Relaxed structures: TiRh3

In TiRh3, one Ti atom in 8 was replaced by As or Re. All runs used one cell of 32 atoms, in which the atoms and the lattice relaxed.

As substituting for Ti in TiRh3 (Pm-3m), 1 in 8, relaxed in r2SCAN:
{"group": "Pm-3m", "cell": {"a": 7.641}, "sites": [["As", "1a", 0, 0, 0], ["Rh", "12i", 0, 0.2504, 0.2504], ["Rh", "12j", 0.2499, 0.2499, 0.5], ["Ti", "1b", 0.5, 0.5, 0.5], ["Ti", "3c", 0, 0.5, 0.5], ["Ti", "3d", 0, 0, 0.5]]}

As substituting for Ti in TiRh3 (Pm-3m), 1 in 8, relaxed in PBEsol:
{"group": "Pm-3m", "cell": {"a": 7.6}, "sites": [["As", "1a", 0, 0, 0], ["Rh", "12i", 0, 0.2505, 0.2505], ["Rh", "12j", 0.2499, 0.2499, 0.5], ["Ti", "1b", 0.5, 0.5, 0.5], ["Ti", "3c", 0, 0.5, 0.5], ["Ti", "3d", 0, 0, 0.5]]}

As substituting for Ti in TiRh3 (Pm-3m), 1 in 8, relaxed in r2SCAN+SOC:
{"group": "Pm-3m", "cell": {"a": 7.642}, "sites": [["As", "1a", 0, 0, 0], ["Rh", "12i", 0, 0.2504, 0.2504], ["Rh", "12j", 0.2499, 0.2499, 0.5], ["Ti", "1b", 0.5, 0.5, 0.5], ["Ti", "3c", 0, 0.5, 0.5], ["Ti", "3d", 0, 0, 0.5]]}

As substituting for Ti in TiRh3 (Pm-3m), 1 in 8, relaxed in HISS:
{"group": "Pm-3m", "cell": {"a": 7.579}, "sites": [["As", "1a", 0, 0, 0], ["Rh", "12i", 0, 0.2502, 0.2502], ["Rh", "12j", 0.2497, 0.2497, 0.5], ["Ti", "1b", 0.5, 0.5, 0.5], ["Ti", "3c", 0, 0.5, 0.5], ["Ti", "3d", 0, 0, 0.5]]}

As substituting for Ti in TiRh3 (Pm-3m), 1 in 8, relaxed in HSE06:
{"group": "Pm-3m", "cell": {"a": 7.603}, "sites": [["As", "1a", 0, 0, 0], ["Rh", "12i", 0, 0.2503, 0.2503], ["Rh", "12j", 0.2497, 0.2497, 0.5], ["Ti", "1b", 0.5, 0.5, 0.5], ["Ti", "3c", 0, 0.5, 0.5], ["Ti", "3d", 0, 0, 0.5]]}

Re substituting for Ti in TiRh3 (Pm-3m), 1 in 8, relaxed in r2SCAN:
{"group": "Pm-3m", "cell": {"a": 7.638}, "sites": [["Re", "1a", 0, 0, 0], ["Rh", "12i", 0, 0.2476, 0.2476], ["Rh", "12j", 0.2494, 0.2494, 0.5], ["Ti", "1b", 0.5, 0.5, 0.5], ["Ti", "3c", 0, 0.5, 0.5], ["Ti", "3d", 0, 0, 0.5]]}

Re substituting for Ti in TiRh3 (Pm-3m), 1 in 8, relaxed in PBEsol:
{"group": "Pm-3m", "cell": {"a": 7.597}, "sites": [["Re", "1a", 0, 0, 0], ["Rh", "12i", 0, 0.2478, 0.2478], ["Rh", "12j", 0.2494, 0.2494, 0.5], ["Ti", "1b", 0.5, 0.5, 0.5], ["Ti", "3c", 0, 0.5, 0.5], ["Ti", "3d", 0, 0, 0.5]]}

Re substituting for Ti in TiRh3 (Pm-3m), 1 in 8, relaxed in r2SCAN+SOC:
{"group": "Pm-3m", "cell": {"a": 7.639}, "sites": [["Re", "1a", 0, 0, 0], ["Rh", "12i", 0, 0.2476, 0.2476], ["Rh", "12j", 0.2494, 0.2494, 0.5], ["Ti", "1b", 0.5, 0.5, 0.5], ["Ti", "3c", 0, 0.5, 0.5], ["Ti", "3d", 0, 0, 0.5]]}

Re substituting for Ti in TiRh3 (Pm-3m), 1 in 8, relaxed in HISS:
{"group": "Pm-3m", "cell": {"a": 7.577}, "sites": [["Re", "1a", 0, 0, 0], ["Rh", "12i", 0, 0.2473, 0.2473], ["Rh", "12j", 0.2494, 0.2494, 0.5], ["Ti", "1b", 0.5, 0.5, 0.5], ["Ti", "3c", 0, 0.5, 0.5], ["Ti", "3d", 0, 0, 0.5]]}

Re substituting for Ti in TiRh3 (Pm-3m), 1 in 8, relaxed in HSE06:
{"group": "Pm-3m", "cell": {"a": 7.601}, "sites": [["Re", "1a", 0, 0, 0], ["Rh", "12i", 0, 0.2474, 0.2474], ["Rh", "12j", 0.2495, 0.2495, 0.5], ["Ti", "1b", 0.5, 0.5, 0.5], ["Ti", "3c", 0, 0.5, 0.5], ["Ti", "3d", 0, 0, 0.5]]}
